Orthorhombic TaRuSi from first principles

This crystal was modelled from TaCoSi (Pnma) by replacing Co by Ru.

Method
We optimised the atoms and lattice with plane-wave r2SCAN in VASP, keeping the symmetry. For comparison we relaxed it with the machine-learned potential PET-OMat-S and GAM (VASP).

Computing times, on virtual CPUs of a shared Intel Xeon server
Method | k-points | One run
r2SCAN (VASP) | 5×9×5 | not given
r2SCAN (GPAW) | 5×9×5 | 4.6 min on 8 CPUs
GAM (VASP) | 5×9×5 | not given
LAK (VASP) | 5×9×5 | not given
PET-OMat-S | n/a | under 1 s on 1 CPU
One run is the wall time to compute the 12-atom cell from scratch, at fixed geometry with those k-points, plus any analysis of its bands, orbitals and charges, which differs between methods.

GAM is a nonseparable gradient functional of the Minnesota family, made for molecules, including those with transition metals. The density of states is a broadened average over interpolated bands, and can be 20% or more from the value at the Fermi level itself.

Structure
data_TaRuSi
_symmetry_space_group_name_H-M 'Pnma'
_symmetry_Int_Tables_number 62
_cell_length_a 6.302
_cell_length_b 3.843
_cell_length_c 7.248
_cell_angle_alpha 90
_cell_angle_beta 90
_cell_angle_gamma 90
loop_
_atom_site_label
_atom_site_fract_x
_atom_site_fract_y
_atom_site_fract_z
Si1 0.2744 0.25 0.122
Ru1 0.1529 0.25 0.4371
Ta1 0.0205 0.25 0.8178

Properties
Property | r2SCAN | PET-OMat-S | GAM
Formation energy (eV/atom) | −0.701 | −0.657 | −1.005
Volume per atom (Å³) | 14.63 | 14.87 | 14.30
Bulk modulus (GPa) | n/a | 227 | n/a
Density of states within 0.4 eV of E_F (states/eV per atom) | 0.56 | n/a | 0.63

It has no band gap in r2SCAN, and the states at the Fermi level are mainly Ru d and Ta d.

Experiment
A sample of this composition has been made, with a cell that fits Ima2 (“Superconducting properties of the non-centrosymmetric Superconductors TaXSi (X= Re, Ru)”, 2020).

Stability
At 0 K, PET-OMat-S finds no imaginary vibration in a supercell of 48 atoms.